Relaxed structures: CrAsTe

One point defect at a time was put into CrAsTe: As-on-Cr antisite; Te-on-As antisite. The perfect cell has 24 atoms. Its lattice was held, and the atoms relaxed.

CrAsTe (P213), spin-polarized, relaxed in r2SCAN:
{"group": "P2_13", "cell": {"a": 6.39}, "sites": [["As", "4a", 0.1312, 0.6312, 0.8688], ["Cr", "4a", 0.2344, 0.2656, 0.7344], ["Te", "4a", 0.1325, 0.1325, 0.1325]]}

A neutral As-on-Cr antisite in CrAsTe (P213), 24-atom cell, spin-polarized, relaxed in r2SCAN:
{"group": "R3", "cell": {"a": 9.037, "c": 22.137}, "sites": [["As", "3a", 0, 0, 0.065], ["As", "3a", 0, 0, 0.5661], ["As", "3a", 0, 0, 0.8606], ["As", "9b", 0.0788, 0.6751, 0.4753], ["As", "9b", 0.0884, 0.676, 0.9786], ["Cr", "3a", 0, 0, 0.3679], ["Cr", "9b", 0.1533, 0.8101, 0.2124], ["Cr", "9b", 0.1572, 0.8134, 0.7103], ["Te", "3a", 0, 0, 0.184], ["Te", "3a", 0, 0, 0.6843], ["Te", "9b", 0.0072, 0.2543, 0.4396], ["Te", "9b", 0.0084, 0.2667, 0.9411]]}

A neutral As-on-Cr antisite in CrAsTe (P213), 24-atom cell, spin-polarized, relaxed in PBEsol:
{"group": "R3", "cell": {"a": 8.872, "c": 21.731}, "sites": [["As", "3a", 0, 0, 0.0638], ["As", "3a", 0, 0, 0.5647], ["As", "3a", 0, 0, 0.8617], ["As", "9b", 0.0738, 0.6712, 0.4753], ["As", "9b", 0.0857, 0.6714, 0.9788], ["Cr", "3a", 0, 0, 0.3677], ["Cr", "9b", 0.1536, 0.8097, 0.2121], ["Cr", "9b", 0.1568, 0.8124, 0.7104], ["Te", "3a", 0, 0, 0.1861], ["Te", "3a", 0, 0, 0.6864], ["Te", "9b", 0.0025, 0.2524, 0.4391], ["Te", "9b", 0.0039, 0.2653, 0.9408]]}

A neutral Te-on-As antisite in CrAsTe (P213), 24-atom cell, spin-polarized, relaxed in r2SCAN:
{"group": "R3", "cell": {"a": 9.037, "c": 22.137}, "sites": [["As", "3a", 0, 0, 0.0638], ["As", "9b", 0.088, 0.6749, 0.4779], ["As", "9b", 0.0886, 0.6738, 0.9781], ["Cr", "3a", 0, 0, 0.3674], ["Cr", "3a", 0, 0, 0.8669], ["Cr", "9b", 0.0021, 0.5166, 0.8767], ["Cr", "9b", 0.1562, 0.8109, 0.7107], ["Te", "3a", 0, 0, 0.1819], ["Te", "3a", 0, 0, 0.5666], ["Te", "3a", 0, 0, 0.6919], ["Te", "9b", 0.0089, 0.2555, 0.4384], ["Te", "9b", 0.0121, 0.2549, 0.9387]]}

A neutral Te-on-As antisite in CrAsTe (P213), 24-atom cell, spin-polarized, relaxed in PBEsol:
{"group": "R3", "cell": {"a": 8.872, "c": 21.731}, "sites": [["As", "3a", 0, 0, 0.0624], ["As", "9b", 0.0823, 0.6718, 0.4793], ["As", "9b", 0.0847, 0.6682, 0.9782], ["Cr", "3a", 0, 0, 0.3671], ["Cr", "3a", 0, 0, 0.8655], ["Cr", "9b", 0.1538, 0.8112, 0.7111], ["Cr", "9b", 0.1541, 0.8202, 0.2099], ["Te", "3a", 0, 0, 0.1835], ["Te", "3a", 0, 0, 0.563], ["Te", "3a", 0, 0, 0.6966], ["Te", "9b", 0.0048, 0.2549, 0.4373], ["Te", "9b", 0.0073, 0.2518, 0.9382]]}
